Relaxed structures: VSe

Hydrostatic pressure was applied to VSe. The atoms and the lattice relaxed at each pressure.

VSe (Cmcm), at 2 GPa, spin-polarized, relaxed in PBEsol (VASP):
{"group": "Cmcm", "cell": {"a": 3.752, "b": 5.874, "c": 5.94}, "sites": [["Se", "4c", 0, 0.35, 0.75], ["V", "4a", 0, 0, 0]]}

VSe (Cmcm), at 4 GPa, spin-polarized, relaxed in PBEsol (VASP):
{"group": "Cmcm", "cell": {"a": 3.725, "b": 5.792, "c": 5.946}, "sites": [["Se", "4c", 0, 0.3514, 0.75], ["V", "4a", 0, 0, 0]]}

VSe (Cmcm), at 8 GPa, spin-polarized, relaxed in PBEsol (VASP):
{"group": "Cmcm", "cell": {"a": 3.669, "b": 5.656, "c": 5.958}, "sites": [["Se", "4c", 0, 0.3534, 0.75], ["V", "4a", 0, 0, 0]]}
